Relaxed structures: Tl3SbTe3

The amount of Zn in Tl3SbTe3 was varied, by putting it in place of one Tl atom in cells of 28 and 14 atoms. In each cell the atoms and the lattice relaxed.

Tl3SbTe3 (R3m), relaxed in r2SCAN (VASP):
{"group": "R3m", "cell": {"a": 11.069, "c": 7.366}, "sites": [["Sb", "3a", 0, 0, 0.9673], ["Te", "9b", 0.2034, 0.4068, 0.8086], ["Tl", "9b", 0.1908, 0.3816, 0.2691]]}

Tl3SbTe3 (R3m), relaxed in PBE (GPAW):
{"group": "R3m", "cell": {"a": 11.095, "c": 7.383}, "sites": [["Sb", "3a", 0, 0, 0.9669], ["Te", "9b", 0.2027, 0.4055, 0.8089], ["Tl", "9b", 0.1902, 0.3804, 0.269]]}

Tl3SbTe3 (R3m), relaxed in vdW-DF (SIESTA):
{"group": "R3m", "cell": {"a": 11.442, "c": 7.578}, "sites": [["Sb", "3a", 0, 0, 0.969], ["Te", "9b", 0.2034, 0.4069, 0.8077], ["Tl", "9b", 0.1919, 0.3839, 0.2695]]}

Zn substituting for Tl in Tl3SbTe3 (R3m), 8.33% Zn, relaxed in r2SCAN (VASP):
28
Lattice="-9.6834 0 5.5907 9.6038 0.1487 5.4528 3.3311 9.7709 -5.4118" pbc="T T T"
Te 2.085 8.701 -3.299
Tl 5.164 8.104 -2.237
Sb 6.358 5.182 -0.17
Tl 2.771 2.645 -0.014
Tl 9.294 7.805 0.029
Te 2.607 6.059 0.132
Tl -3.572 5.344 0.158
Te -3.9 8.701 0.156
Sb 0.322 7.588 0.557
Te 5.334 3.85 2.182
Te -1.189 6.059 2.324
Tl -1.397 2.645 2.393
Zn 7.866 4.414 2.443
Tl 5.062 7.805 2.472
Tl -7.761 5.344 2.576
Tl -4.582 0.386 3.245
Te 1.911 1.707 3.31
Te -4.529 3.83 3.337
Te 1.887 8.912 3.268
Tl 1.935 5.435 3.351
Te 8.456 6.671 3.464
Sb 9.564 0.371 5.384
Te 5.669 1.411 5.517
Tl -0.471 0.503 5.627
Sb 3.216 2.771 5.57
Te -0.778 3.85 5.711
Te 1.944 1.411 7.668
Tl -4.574 0.503 7.996

Zn substituting for Tl in Tl3SbTe3 (R3m), 8.33% Zn, relaxed in PBE (GPAW):
28
Lattice="-9.6109 0 5.5488 9.5942 0.0708 5.52 3.2452 9.9194 -5.4768" pbc="T T T"
Te 1.987 8.824 -3.329
Tl 5.084 8.18 -2.292
Sb 6.294 5.224 -0.197
Sb -0.025 0.183 -0.044
Tl 2.733 2.656 -0.039
Tl 9.201 7.902 0.001
Te 2.611 6.076 0.092
Te -3.876 8.824 0.056
Sb 0.327 7.635 0.566
Te 5.276 3.904 2.198
Tl -1.4 2.656 2.347
Te -1.226 6.076 2.307
Zn 7.82 4.497 2.446
Tl 5.011 7.902 2.42
Tl -4.554 0.373 3.209
Te 1.868 8.91 3.236
Te 1.93 1.629 3.342
Te -4.512 3.809 3.283
Tl 1.914 5.421 3.316
Te 8.442 6.745 3.524
Te 5.713 1.372 5.548
Tl -0.473 0.551 5.64
Sb 3.236 2.735 5.606
Tl 6.01 5.525 5.606
Te -0.735 3.904 5.668
Te 1.948 1.372 7.721
Tl -4.49 0.551 7.96
Tl 1.85 5.525 8.008

Zn substituting for Tl in Tl3SbTe3 (R3m), 8.33% Zn, relaxed in vdW-DF (SIESTA):
28
Lattice="-9.852 0 5.688 9.8967 0.1544 5.7656 3.3502 10.0193 -5.5734" pbc="T T T"
Te 2.065 8.999 -3.357
Tl 5.253 8.181 -2.278
Sb 6.516 5.294 -0.091
Tl 2.72 2.834 0.032
Te -3.94 8.999 0.11
Tl -3.692 5.496 0.19
Te 2.73 6.367 0.179
Tl 9.452 8.092 0.18
Sb 0.232 7.763 0.401
Te 5.446 3.969 2.333
Tl -1.333 2.834 2.372
Te -1.21 6.367 2.454
Tl -7.842 5.496 2.586
Tl 5.282 8.092 2.588
Zn 8.115 4.202 2.68
Tl -4.69 0.33 3.253
Te 2.031 1.594 3.517
Te -4.549 3.8 3.497
Tl 2.013 5.546 3.486
Te 2.035 9.052 3.525
Te 8.722 6.573 3.731
Sb 9.837 0.388 5.663
Te 5.924 1.579 5.738
Tl -0.497 0.519 5.835
Sb 3.334 2.856 5.774
Te -0.703 3.969 5.883
Te 2.007 1.579 7.999
Tl -4.55 0.519 8.175

Zn substituting for Tl in Tl3SbTe3 (R3m), 16.7% Zn, relaxed in r2SCAN (VASP) (doubtful):
14
Lattice="-6.3879 -5.1377 -0.1939 -3.1591 4.8757 -5.4717 3.026 -5.1377 -5.629" pbc="T T T"
Zn -5.098 -5.693 -8.83
Te -1.195 -1.275 -8.841
Tl -4.525 -0.034 -7.838
Te -4.454 -3.527 -7.715
Tl -0.827 -7.617 -5.875
Te -0.72 -4.129 -5.612
Te -7.059 -1.275 -5.455
Tl -0.489 0.541 -5.395
Sb -2.907 -2.508 -5.036
Tl -4.674 -7.617 -3.653
Te -4.5 -4.129 -3.43
Tl -4.428 0.541 -3.121
Te -1.405 -1.463 -2.433
Sb -0.144 0.049 -0.25

Zn substituting for Tl in Tl3SbTe3 (R3m), 16.7% Zn, relaxed in PBE (GPAW):
14
Lattice="-6.3077 -5.1669 -0.2269 -3.2924 5.092 -5.7026 2.9574 -5.1669 -5.576" pbc="T T T"
Zn -5.187 -5.484 -8.983
Te -1.375 -1.072 -8.934
Tl -1.479 -4.417 -8.84
Tl -4.722 0.095 -8.179
Te -4.471 -3.384 -7.743
Tl -0.935 -7.683 -5.945
Tl -6.917 -4.417 -5.701
Te -0.717 -4.148 -5.691
Te -7.05 -1.072 -5.658
Sb -2.903 -2.509 -5.029
Tl -4.68 -7.683 -3.782
Te -4.57 -4.148 -3.466
Te -1.404 -1.553 -2.431
Sb -0.13 -0.021 -0.225
